Computed properties of Sr2MnCdO2Se2 (Cm)

This crystal was derived from Sr2MnZnO2S2 (P3m1) by replacing S by Se, then replacing Zn by Cd.

How was it computed?
The DFT code relaxed the cell in r2SCAN, with the DFT code's soft PAW datasets, plane waves to 500 eV, Gaussian smearing of 0.02 eV. A copy was also relaxed with the hybrid HSE06 and PBEsol.

Computing times, on virtual CPUs of a shared AMD EPYC server
Method | k-points | One run
r2SCAN | 7×4×3 | 2.7 min on 2 CPUs
PBEsol | 7×4×3 | 88 s on 2 CPUs
HSE06 | 3×2×1 | 70 s on 2 CPUs
HSEsol | 4×2×2 | 67 s on 4 CPUs
PBEsol+DMFT (w2dynamics) | 10×10×4 | not given
One run is the wall time to compute the 16-atom cell from scratch, at fixed geometry with those k-points, plus any analysis of its bands, orbitals and charges, which differs between methods. Semilocal runs correct the energies, forces and stresses of HSE06 and HSEsol for a coarse k-mesh, and a single run's time leaves them out. DMFT's k-points and times are for primitive cells, which can have fewer atoms, and one run covers its bands and all the iterations of its loop.

The relaxed crystal lies within 0.1 Å of the higher symmetry P3m1. In a test of crystals so near a higher symmetry, about one in twenty had stopped over 1 meV per atom short of its minimum. The formation energy's elemental references include antiferromagnetic fcc Mn. The HSE06 k-mesh is coarse, which can put its gap about 0.1 eV off. Bulk Sr2MnCdO2Se2 was computed with one antiparallel order, which can lower its symmetry. At its relaxed geometry under PBEsol, the parallel order ends about 195 meV per magnetic atom higher, and no other order was tried.

Where are the atoms?
{"space_group": "Cm (No. 8)", "abc_angstrom": [7.103, 4.104, 12.2], "angles": [90, 90.07, 90], "sites": [["O", "2a", 0.6673, 0, 0.95], ["O", "2a", 0.6662, 0, 0.4333], ["Se", "2a", 0.0001, 0, 0.6787], ["Se", "2a", 0.3341, 0, 0.1978], ["Mn", "2a", 0.6648, 0, 0.2766], ["Cd", "2a", 0.6669, 0, 0.7763], ["Sr", "2a", 0.0007, 0, 0.0075], ["Sr", "2a", 0.3332, 0, 0.4903]]}

What does the calculation predict?
Property | Method and value
Band gap (eV) | r2SCAN gives 1.74, HSE06 gives 2.58, PBEsol gives 0.97
Formation energy (eV/atom) | r2SCAN gives −1.989, HSE06 gives −1.898, PBEsol gives −1.687
Volume per atom (Å³) | r2SCAN gives 22.22, HSE06 gives 22.41, PBEsol gives 21.38
Bulk modulus (GPa) | PBEsol gives 58

Dynamical mean-field theory (PBEsol+DMFT in w2dynamics; U = 6.8 eV and J = 0.76 eV on Mn d; a static U of 8 eV on O p and 3 eV on Se p) describes the paramagnet at 600 K. Such results depend on U and J, and a gap is typically 0.6 eV off. The paramagnet is an insulator, whose gap is set by a wide band with few states. It has a gap of about 1.8 eV and unscreened d moments of up to 4.8 μB.

What is known of its stability?
At 0 K, r2SCAN finds no imaginary vibration at the zone centre.